Relaxed structures: HfTaMoC3

The Hf and Ta atoms of HfTaMoC3 were arranged in different patterns on the sites that they share. All patterns used one cell of 12 atoms with 4 of these sites, and the atoms and the lattice relaxed.

HfTaMoC3 (C2), relaxed in PBE (VASP):
{"group": "C2", "cell": {"a": 5.505, "b": 9.52, "c": 3.172, "beta": 125.16}, "sites": [["C", "2b", 0, 0.1711, 0.5], ["C", "2b", 0, 0.4976, 0.5], ["C", "2b", 0, 0.8306, 0.5], ["Hf", "2a", 0, 0.0012, 0], ["Mo", "2a", 0, 0.6653, 0], ["Ta", "2a", 0, 0.3342, 0]]}
